Relaxed structures from a DFT study of Gd on In's site in ZnInGaO4 (R3m)

They can include metastable forms and reference structures, such as a clean host or a free molecule. Learned potentials proposed many of the starting structures, and made any amorphous part.

A periodic cell (Ga9GdIn8O36Zn9), relaxed in r2SCAN:
63
Lattice="-4.966 -8.6013 0 4.966 -8.6013 0 -1.6553 -4.7785 8.5883" pbc="T T T"
Zn -1.658 -14.341 0.014
Zn -3.306 -11.466 0.014
Zn -1.656 -8.608 0.013
Zn 1.658 -8.597 0.014
O -1.643 -12.421 0.548
O 1.649 -12.422 0.542
O 0.002 -9.57 0.548
O -1.647 -6.689 0.545
O 0.003 -3.832 0.545
O 0.003 -15.332 0.573
O -3.344 -9.538 0.578
O 3.347 -9.541 0.572
O 1.648 -6.686 0.557
Ga 0.004 -15.26 2.517
O -1.665 -14.33 2.467
O 1.673 -14.331 2.473
Ga -1.65 -12.425 2.526
Ga 1.657 -12.424 2.516
O -3.307 -11.486 2.466
O 0.003 -11.469 2.522
O 3.316 -11.484 2.472
Ga -3.278 -9.575 2.521
Ga 0.004 -9.559 2.526
Ga 3.286 -9.575 2.517
O -1.638 -8.594 2.466
O 1.647 -8.595 2.466
Ga -1.65 -6.689 2.516
Ga 1.654 -6.688 2.522
O 0.001 -5.734 2.526
Ga 0.003 -3.827 2.516
O 0.004 -17.205 2.724
O -0.004 -15.116 4.441
O -3.153 -9.647 4.444
O 3.156 -9.641 4.441
O -3.299 -15.298 4.471
O -4.96 -12.412 4.469
O -1.66 -12.431 4.478
O 1.661 -12.427 4.468
O 0.004 -9.548 4.478
O -1.662 -6.701 4.469
Gd 0.002 -17.203 5.355
In 0.004 -11.469 5.532
In 0.003 -5.735 5.509
In -1.665 -14.31 5.579
In 1.661 -14.313 5.559
In -3.296 -11.491 5.579
In 3.295 -11.485 5.559
In -1.627 -8.602 5.579
In 1.627 -8.604 5.58
O -1.703 -16.219 6.602
O -3.331 -13.391 6.629
O 0.005 -13.362 6.636
O -4.971 -10.568 6.618
O -1.64 -10.521 6.621
O 1.645 -10.524 6.636
O -3.264 -7.613 6.618
O -0.001 -7.619 6.629
O -1.643 -4.785 6.593
Zn -1.652 -4.781 8.536
Zn -1.654 -16.248 8.556
Zn -4.963 -10.519 8.577
Zn -1.65 -10.517 8.579
Zn -3.304 -7.647 8.578

A periodic cell (Ga9GdIn8O36Zn9, charge +2), relaxed in r2SCAN:
63
Lattice="-4.966 -8.6013 0 4.966 -8.6013 0 -1.6553 -4.7785 8.5883" pbc="T T T"
Zn 1.645 -8.594 0.015
Zn 0.057 -11.524 0.14
Zn 1.641 -14.28 0.169
O -1.66 -12.439 0.518
O -0.012 -9.603 0.482
O -3.321 -9.537 0.527
O -1.653 -6.644 0.526
O 0.016 -3.83 0.549
O -0.019 -15.317 0.566
O 1.754 -12.376 0.635
O 3.347 -9.544 0.555
O 1.616 -6.679 0.559
Ga -3.257 -9.566 2.446
O -1.63 -8.569 2.429
O 1.627 -8.592 2.449
Ga -0.013 -15.248 2.488
O -1.681 -14.331 2.494
O 1.666 -14.34 2.475
Ga -1.647 -12.424 2.453
O -3.298 -11.475 2.489
O 0.013 -11.469 2.458
Ga -0.008 -9.56 2.501
Ga 3.282 -9.575 2.478
Ga -1.633 -6.669 2.531
Ga 1.657 -6.696 2.517
Ga 0.02 -3.8 2.509
Ga 1.691 -12.413 2.562
O 3.356 -11.478 2.568
O 0.026 -17.193 2.697
O 0.033 -5.702 2.662
O -0.018 -15.098 4.448
O -1.598 -12.403 4.399
O -3.131 -9.649 4.414
O 3.166 -9.601 4.402
O 1.624 -12.449 4.477
O -0.03 -9.568 4.451
O -1.656 -6.682 4.486
O -3.191 -15.357 4.562
O -4.944 -12.278 4.571
Gd 0.085 -17.164 5.142
In -3.19 -11.503 5.433
In -1.64 -14.218 5.467
In -0.017 -11.474 5.539
In 3.215 -11.452 5.512
In 1.601 -8.687 5.545
In 0.019 -5.714 5.513
In 1.685 -14.305 5.611
In -1.605 -8.578 5.585
O -3.282 -13.351 6.576
O -0.036 -13.406 6.627
O 1.553 -10.575 6.61
O -1.704 -10.518 6.593
O -3.282 -7.631 6.575
O 0.059 -7.62 6.602
O -1.613 -4.719 6.589
O -0.676 -18.499 6.874
O -1.443 -17.176 6.874
Zn -1.648 -10.496 8.55
Zn -3.271 -7.639 8.536
Zn -1.648 -4.77 8.538
Zn -3.293 -13.351 8.573
Zn 1.628 -10.534 8.568
Zn 0.005 -7.643 8.571

A periodic cell (Ga25GdIn24O100Zn25), relaxed in r2SCAN:
175
Lattice="-8.2766 -4.7785 8.5883 0 9.557 8.5883 -8.2766 4.7785 -8.5883" pbc="T T T"
Ga -9.962 3.806 -6.053
Ga -6.59 3.806 -6.053
Ga -8.276 6.726 -6.053
O -8.276 4.779 -5.872
O -10.071 3.744 -4.127
O -6.483 3.744 -4.126
O -8.278 6.851 -4.127
Gd -8.278 4.78 -3.191
In -13.251 1.908 -3.031
In -9.951 1.878 -3.013
In -6.604 1.878 -3.012
In -3.304 1.908 -3.032
In -11.627 4.781 -3.012
In -4.928 4.782 -3.011
In -9.953 7.68 -3.012
In -6.601 7.68 -3.013
In -8.278 10.523 -3.031
O -8.277 2.81 -1.977
O -11.607 2.858 -1.961
O -4.949 2.858 -1.96
O -9.984 5.765 -1.976
O -6.571 5.764 -1.977
O -8.278 8.624 -1.96
Zn -13.245 0.001 0
Zn -3.308 0 -0.001
Zn -11.59 2.866 0.002
Zn -8.277 2.861 -0.018
Zn -4.962 2.866 0.003
Zn -1.654 2.866 -0.001
Zn -9.937 5.737 -0.019
Zn -6.616 5.738 -0.018
Zn -8.277 8.605 0.002
Zn -6.623 11.472 0
O -8.278 4.78 0.546
O -13.247 1.91 0.558
O -9.934 1.908 0.557
O -6.62 1.908 0.557
O -3.307 1.91 0.558
O -11.593 4.781 0.557
O -4.961 4.78 0.557
O -9.936 7.65 0.557
O -6.619 7.65 0.558
O -8.277 10.518 0.558
Ga -11.581 -0.955 2.53
Ga -8.276 -0.957 2.526
Ga -4.972 -0.956 2.53
O -13.227 0.008 2.493
O -9.928 0.001 2.508
O -6.625 0.001 2.507
O -3.326 0.007 2.494
Ga -13.237 1.915 2.528
Ga -9.929 1.913 2.526
Ga -6.624 1.913 2.526
Ga -3.315 1.915 2.528
O -14.883 2.877 2.496
O -11.583 2.87 2.509
O -8.276 2.87 2.504
O -4.97 2.87 2.509
O -1.669 2.877 2.494
Ga -14.894 4.784 2.53
Ga -11.585 4.781 2.526
Ga -8.277 4.779 2.521
Ga -4.968 4.78 2.526
Ga -1.658 4.784 2.53
O -13.239 5.738 2.507
O -9.929 5.733 2.508
O -6.623 5.733 2.504
O -3.313 5.737 2.507
Ga -13.244 7.647 2.526
Ga -9.932 7.643 2.526
Ga -6.621 7.643 2.526
Ga -3.309 7.647 2.526
O -11.588 8.597 2.507
O -8.276 8.596 2.509
O -4.965 8.598 2.508
Ga -11.59 10.507 2.53
Ga -8.276 10.507 2.529
Ga -4.963 10.508 2.53
O -9.933 11.451 2.496
O -6.62 11.452 2.493
O -11.566 -0.957 4.483
O -8.277 -0.959 4.478
O -4.989 -0.958 4.483
O -13.238 1.916 4.48
O -9.929 1.912 4.476
O -6.626 1.911 4.476
O -3.317 1.916 4.479
O -14.89 4.801 4.483
O -11.588 4.784 4.477
O -8.277 4.779 4.475
O -4.968 4.783 4.476
O -1.665 4.801 4.483
O -13.247 7.649 4.477
O -9.936 7.644 4.477
O -6.62 7.643 4.476
O -3.308 7.649 4.477
O -11.602 10.496 4.483
O -8.277 10.508 4.48
O -4.953 10.496 4.483
In -8.278 -2.869 5.55
In -11.58 2.873 5.547
In -8.277 2.87 5.549
In -4.974 2.873 5.548
In -9.931 5.734 5.549
In -6.624 5.734 5.549
In -14.902 8.604 5.549
In -8.278 8.593 5.547
In -1.654 8.604 5.55
In -9.921 0.001 5.554
In -6.634 0 5.554
In -13.239 5.747 5.554
In -3.316 5.746 5.554
In -11.595 8.593 5.554
In -4.961 8.593 5.554
O -9.923 -1.914 6.621
O -6.633 -1.914 6.622
O -11.562 0.966 6.618
O -8.278 0.96 6.614
O -4.993 0.965 6.618
O -13.223 3.843 6.617
O -9.929 3.827 6.611
O -6.626 3.826 6.611
O -3.332 3.843 6.618
O -14.897 6.703 6.621
O -11.586 6.69 6.614
O -8.278 6.687 6.611
O -4.97 6.69 6.614
O -1.658 6.703 6.622
O -9.939 9.531 6.617
O -6.617 9.531 6.618
O -13.253 9.551 6.621
O -3.303 9.551 6.621
Zn -6.622 -1.913 8.588
Zn -11.582 0.958 8.586
Zn -8.277 0.96 8.581
Zn -4.971 0.958 8.586
Zn -13.239 3.827 8.585
Zn -9.93 3.825 8.578
Zn -6.624 3.825 8.578
Zn -3.315 3.827 8.586
Zn -11.585 6.689 8.58
Zn -8.277 6.688 8.578
Zn -4.969 6.689 8.58
Zn -1.654 6.693 8.588
Zn -9.933 9.553 8.585
Zn -6.62 9.552 8.586
O -9.926 0.001 9.146
O -6.627 0.001 9.147
O -11.584 2.871 9.146
O -8.277 2.87 9.146
O -4.971 2.871 9.146
O -13.241 5.74 9.146
O -9.931 5.734 9.146
O -6.623 5.734 9.146
O -3.313 5.74 9.147
O -11.59 8.598 9.146
O -8.277 8.598 9.146
O -4.963 8.597 9.146
O -8.276 -2.895 9.173
O -14.923 8.617 9.173
O -1.63 8.616 9.173
O -8.276 0.957 11.101
Ga -8.277 2.868 11.115
O -9.931 3.824 11.097
O -6.622 3.824 11.098
Ga -9.931 5.734 11.115
Ga -6.622 5.734 11.115
O -11.586 6.69 11.1
O -8.276 6.689 11.098
O -4.966 6.689 11.101
O -8.278 2.87 13.067
O -9.932 5.735 13.067
O -6.624 5.735 13.067
O -8.278 4.78 15.194
Zn -8.277 4.779 17.148

A periodic cell (Ga9GdIn8O36Zn9), relaxed in HSE06:
63
Lattice="-4.966 -8.6013 0 4.966 -8.6013 0 -1.6553 -4.7785 8.5883" pbc="T T T"
Zn -3.31 -11.467 0.008
Zn -1.657 -8.603 0.007
Zn 1.654 -8.595 0.008
Zn 3.304 -5.737 0.008
O 1.648 -12.42 0.54
O -1.648 -6.688 0.548
O 0.002 -3.831 0.549
O 0 -15.327 0.58
O -1.647 -12.42 0.554
O 0 -9.567 0.554
O -3.339 -9.541 0.585
O 3.342 -9.54 0.579
O 1.649 -6.686 0.56
Ga 0.003 -15.26 2.519
O -1.665 -14.33 2.475
O 1.674 -14.331 2.477
Ga -1.651 -12.426 2.529
Ga 1.659 -12.425 2.517
O -3.307 -11.486 2.474
O 0.004 -11.47 2.527
O 3.316 -11.485 2.477
Ga -3.279 -9.575 2.525
Ga 0.004 -9.559 2.529
Ga 3.286 -9.575 2.519
O -1.638 -8.595 2.474
O 1.647 -8.595 2.474
Ga -1.647 -6.689 2.516
Ga 1.653 -6.688 2.523
O 0.002 -5.735 2.522
Ga 0.003 -3.83 2.516
O 0.004 -17.205 2.732
O -0.001 -15.123 4.444
O -3.161 -9.643 4.449
O 3.165 -9.639 4.444
O -3.302 -15.296 4.47
O -4.96 -12.416 4.468
O -1.657 -12.43 4.482
O 1.661 -12.427 4.473
O 0.005 -9.552 4.482
O -1.659 -6.699 4.468
Gd 0.003 -17.203 5.371
In 0.005 -11.47 5.537
In 0.003 -5.736 5.51
In -1.668 -14.31 5.573
In 1.667 -14.313 5.556
In -3.295 -11.495 5.573
In 3.297 -11.489 5.556
In -1.624 -8.6 5.574
In 1.627 -8.602 5.573
O -1.708 -16.215 6.596
O -3.33 -13.39 6.614
O 0.005 -13.367 6.623
O -4.97 -10.575 6.609
O -1.642 -10.519 6.61
O 1.648 -10.522 6.623
O -3.258 -7.61 6.609
O 0 -7.622 6.615
O -1.643 -4.784 6.591
Zn -1.652 -4.781 8.543
Zn -1.661 -16.244 8.559
Zn -4.964 -10.52 8.576
Zn -1.651 -10.516 8.574
Zn -3.303 -7.644 8.576

A periodic cell (Ga9GdIn8O36Zn9, charge +2), relaxed in HSE06:
63
Lattice="-4.966 -8.6013 0 4.966 -8.6013 0 -1.6553 -4.7785 8.5883" pbc="T T T"
Zn 1.638 -8.596 0.005
Zn 1.637 -14.276 0.185
Zn 0.054 -11.527 0.16
O -1.663 -12.438 0.53
O -0.014 -9.601 0.49
O -3.323 -9.538 0.534
O -1.658 -6.65 0.536
O 0.016 -3.832 0.547
O -0.023 -15.311 0.574
O 1.751 -12.376 0.646
O 3.342 -9.541 0.559
O 1.619 -6.683 0.558
Ga -3.256 -9.567 2.447
O -1.631 -8.571 2.444
Ga -0.013 -15.247 2.485
O -1.681 -14.33 2.506
O 1.67 -14.343 2.484
Ga -1.645 -12.424 2.452
O -3.298 -11.477 2.498
O 0.015 -11.466 2.467
Ga -0.008 -9.556 2.502
Ga 3.277 -9.578 2.474
O 1.624 -8.588 2.46
Ga -1.628 -6.671 2.535
Ga 1.66 -6.694 2.511
Ga 0.022 -3.803 2.501
Ga 1.694 -12.414 2.565
O 3.361 -11.482 2.566
O 0.026 -17.194 2.695
O 0.04 -5.703 2.653
O -0.018 -15.093 4.444
O -1.59 -12.396 4.396
O -3.129 -9.653 4.416
O 3.154 -9.613 4.395
O 1.625 -12.448 4.478
O -0.032 -9.57 4.453
O -1.64 -6.675 4.488
O -3.185 -15.356 4.573
O -4.943 -12.276 4.583
Gd 0.08 -17.164 5.143
In -1.637 -14.205 5.443
In -3.18 -11.507 5.415
In -0.012 -11.472 5.539
In 3.211 -11.456 5.504
In 1.596 -8.691 5.526
In 0.024 -5.713 5.525
In 1.69 -14.304 5.599
In -1.603 -8.576 5.577
O -0.035 -13.407 6.609
O -3.274 -13.349 6.564
O 1.554 -10.573 6.598
O -1.703 -10.52 6.584
O -3.264 -7.619 6.571
O 0.06 -7.625 6.593
O -1.616 -4.718 6.583
O -0.7 -18.493 6.88
O -1.45 -17.198 6.881
Zn -1.655 -10.502 8.549
Zn -3.272 -7.639 8.539
Zn -1.651 -4.766 8.54
Zn -3.296 -13.353 8.572
Zn 1.623 -10.528 8.563
Zn 0.003 -7.644 8.569

A periodic cell (Ga9GdIn8O36Zn9, charge +2), relaxed in DD-RSH-CAM:
63
Lattice="-4.966 -8.6013 0 4.966 -8.6013 0 -1.6553 -4.7785 8.5883" pbc="T T T"
Zn 1.638 -8.596 0.001
Zn 1.629 -14.275 0.204
Zn 0.054 -11.534 0.175
O -1.664 -12.438 0.545
O -0.012 -9.597 0.507
O -3.32 -9.537 0.549
O -0.026 -15.312 0.596
O 3.338 -9.542 0.576
O 1.627 -6.681 0.56
O -1.655 -6.649 0.552
O 0.018 -3.83 0.554
O 1.752 -12.377 0.655
Ga -0.015 -15.252 2.499
O -1.682 -14.329 2.514
O 1.668 -14.342 2.479
Ga -1.648 -12.423 2.452
O -3.3 -11.474 2.502
O 0.016 -11.466 2.45
Ga -3.259 -9.564 2.459
Ga -0.008 -9.553 2.504
Ga 3.276 -9.577 2.483
O -1.633 -8.573 2.451
O 1.625 -8.585 2.465
Ga -1.626 -6.672 2.539
Ga 1.66 -6.693 2.505
Ga 0.022 -3.804 2.5
Ga 1.698 -12.412 2.568
O 3.363 -11.481 2.558
O 0.042 -5.702 2.634
O 0.023 -17.196 2.701
O -0.017 -15.106 4.449
O -1.584 -12.39 4.385
O -3.141 -9.647 4.424
O 3.158 -9.616 4.399
O 1.628 -12.447 4.474
O -0.032 -9.571 4.451
O -1.632 -6.67 4.486
O -3.185 -15.357 4.573
O -4.944 -12.276 4.586
Gd 0.076 -17.168 5.154
In -1.639 -14.192 5.416
In -3.17 -11.513 5.393
In -0.017 -11.474 5.535
In 3.21 -11.46 5.5
In 1.592 -8.691 5.513
In 0.027 -5.712 5.528
In 1.692 -14.303 5.587
In -1.602 -8.576 5.565
O -3.271 -13.347 6.547
O -0.035 -13.406 6.59
O 1.552 -10.573 6.578
O -1.703 -10.521 6.568
O -3.256 -7.613 6.557
O 0.059 -7.628 6.581
O -1.619 -4.72 6.577
O -0.72 -18.488 6.882
O -1.455 -17.219 6.882
Zn -1.655 -10.503 8.547
Zn -3.269 -7.636 8.542
Zn -1.653 -4.766 8.548
Zn -3.292 -13.351 8.575
Zn 1.63 -10.525 8.555
Zn 0.004 -7.643 8.57

A periodic cell (Ga9GdIn8O36Zn9), relaxed in DD-RSH-CAM:
63
Lattice="-4.966 -8.6013 0 4.966 -8.6013 0 -1.6553 -4.7785 8.5883" pbc="T T T"
Zn -3.31 -11.468 0.01
Zn -1.656 -8.602 0.01
Zn 1.654 -8.595 0.012
Zn 3.304 -5.737 0.012
O 1.648 -12.42 0.547
O -0.001 -15.327 0.592
O -1.648 -12.421 0.565
O 0 -9.565 0.565
O -3.337 -9.542 0.595
O 3.341 -9.539 0.591
O -1.646 -6.689 0.559
O 1.649 -6.687 0.57
O 0.004 -3.832 0.56
Ga 0.003 -15.257 2.523
O -1.665 -14.33 2.476
O 1.674 -14.33 2.476
Ga -1.652 -12.426 2.531
Ga 1.659 -12.426 2.519
O -3.307 -11.486 2.475
O 0.004 -11.47 2.523
O 3.316 -11.486 2.476
Ga -3.277 -9.576 2.528
Ga 0.004 -9.559 2.531
Ga 3.283 -9.576 2.523
O -1.638 -8.595 2.474
O 1.646 -8.595 2.475
Ga -1.646 -6.688 2.519
Ga 1.652 -6.688 2.524
O 0.002 -5.735 2.517
Ga 0.004 -3.831 2.518
O 0.004 -17.205 2.725
O -0.001 -15.121 4.442
O -3.16 -9.643 4.447
O 3.163 -9.641 4.442
O -3.306 -15.294 4.466
O -4.961 -12.42 4.465
O -1.656 -12.429 4.48
O 1.66 -12.426 4.471
O 0.004 -9.554 4.48
O -1.656 -6.697 4.465
Gd 0.002 -17.203 5.381
In 1.668 -14.31 5.548
In 0.004 -11.47 5.534
In 3.295 -11.491 5.548
In 0.004 -5.736 5.507
In -1.669 -14.307 5.564
In -3.294 -11.497 5.564
In -1.622 -8.601 5.564
In 1.624 -8.603 5.564
O -1.724 -16.207 6.591
O -3.327 -13.388 6.602
O 0.005 -13.367 6.613
O -4.969 -10.592 6.604
O -1.642 -10.519 6.6
O 1.647 -10.522 6.613
O -3.242 -7.601 6.604
O 0 -7.626 6.602
O -1.645 -4.783 6.58
Zn -1.651 -4.781 8.546
Zn -1.664 -16.242 8.566
Zn -4.963 -10.524 8.584
Zn -1.65 -10.516 8.576
Zn -3.299 -7.643 8.584

A periodic cell (Ga9GdIn8O36Zn9, charge +1, net moment 1 μB), relaxed in DD-RSH-CAM:
63
Lattice="-4.966 -8.6013 0 4.966 -8.6013 0 -1.6553 -4.7785 8.5883" pbc="T T T"
Zn -3.308 -11.457 0.007
Zn -1.66 -8.604 0.023
Zn -1.646 -14.346 0.231
O 1.65 -12.421 0.541
O 0.003 -3.832 0.54
O 0.016 -15.339 0.615
O -1.643 -12.409 0.572
O 0.011 -9.565 0.574
O -3.346 -9.535 0.598
O 3.335 -9.544 0.588
O -1.659 -6.691 0.558
O 1.648 -6.706 0.573
O -1.66 -14.335 2.45
O 1.676 -14.319 2.505
Ga -1.658 -12.416 2.527
Ga 1.662 -12.424 2.5
O -3.307 -11.482 2.462
O 3.327 -11.491 2.516
Ga -3.283 -9.579 2.536
Ga 0.005 -9.558 2.526
Ga 3.289 -9.58 2.517
O -1.64 -8.598 2.493
O 1.659 -8.603 2.528
Ga -1.647 -6.69 2.522
Ga 1.643 -6.696 2.522
O 0.002 -5.745 2.485
Ga 0.023 -3.846 2.478
Ga 0.016 -15.271 2.555
O 0.01 -11.476 2.556
O -0.015 -17.223 2.757
O -4.897 -12.465 4.43
O -3.297 -15.259 4.455
O -0.006 -15.125 4.457
O -1.685 -12.456 4.463
O 1.668 -12.392 4.497
O -3.165 -9.656 4.464
O 3.135 -9.679 4.501
O 0.013 -9.563 4.489
O -1.647 -6.689 4.474
Gd 0.001 -17.208 5.399
In 3.41 -11.567 5.381
In -0.049 -11.505 5.429
In 1.622 -8.531 5.481
In 0.012 -5.747 5.529
In -1.669 -14.31 5.589
In 1.67 -14.313 5.55
In -3.283 -11.501 5.582
In -1.625 -8.602 5.562
O -1.727 -16.214 6.579
O -3.328 -13.389 6.615
O 0.008 -13.35 6.591
O -5.005 -10.616 6.583
O -1.61 -10.534 6.592
O -3.252 -7.608 6.594
O 0.01 -7.633 6.596
O -1.647 -4.747 6.563
O 1.505 -10.413 6.739
Zn -1.653 -4.782 8.541
Zn -1.663 -16.237 8.558
Zn 0.002 -13.377 8.575
Zn -4.964 -10.533 8.579
Zn -1.653 -10.53 8.579
Zn -3.298 -7.642 8.571

A periodic cell (Ga9GdIn8O36Zn9, charge +1, net moment 1 μB), relaxed in HSE06:
63
Lattice="-4.966 -8.6013 0 4.966 -8.6013 0 -1.6553 -4.7785 8.5883" pbc="T T T"
Zn -1.655 -8.604 0.007
Zn 1.665 -8.633 0.001
Zn 1.637 -2.852 -0.001
Zn -1.669 -14.333 0.128
O -1.637 -12.405 0.539
O 1.659 -12.422 0.546
O 1.638 -6.709 0.538
O -0.001 -3.828 0.544
O 0.017 -15.332 0.583
O 0.004 -9.567 0.555
O -3.334 -9.537 0.589
O 3.343 -9.547 0.591
O -1.649 -6.693 0.554
O -1.685 -14.328 2.307
Ga 0.04 -15.286 2.51
O 1.683 -14.324 2.495
Ga -1.65 -12.386 2.542
Ga 1.666 -12.42 2.524
O -3.303 -11.488 2.456
O 0.006 -11.47 2.517
O 3.318 -11.488 2.496
Ga -3.274 -9.576 2.525
Ga 0.007 -9.563 2.539
Ga 3.284 -9.586 2.535
O -1.627 -8.601 2.489
O 1.645 -8.599 2.478
Ga -1.643 -6.694 2.517
Ga 1.616 -6.715 2.549
O 0.008 -5.741 2.49
Ga 0.003 -3.831 2.517
O -0.001 -17.218 2.741
O -0.044 -15.105 4.406
O -3.158 -9.652 4.445
O -3.279 -15.286 4.46
O -1.655 -12.462 4.463
O -4.956 -12.425 4.462
O 1.655 -12.399 4.498
O 3.138 -9.655 4.477
O 0.026 -9.571 4.508
O -1.65 -6.697 4.463
Gd 0.001 -17.206 5.364
In 1.667 -14.311 5.535
In 0 -5.731 5.518
In -1.67 -14.313 5.614
In -3.302 -11.5 5.566
In -0.006 -11.48 5.564
In 3.31 -11.499 5.577
In -1.625 -8.603 5.565
In 1.628 -8.597 5.603
O -1.702 -16.22 6.6
O -3.333 -13.388 6.615
O 0.008 -13.379 6.621
O -4.969 -10.572 6.602
O -1.648 -10.53 6.604
O -3.265 -7.603 6.588
O 0 -7.617 6.609
O -1.648 -4.787 6.59
O 1.638 -10.521 6.745
Zn -1.655 -4.794 8.539
Zn -1.633 -16.238 8.561
Zn -4.951 -10.512 8.565
Zn -1.677 -10.502 8.568
Zn -3.303 -7.64 8.56
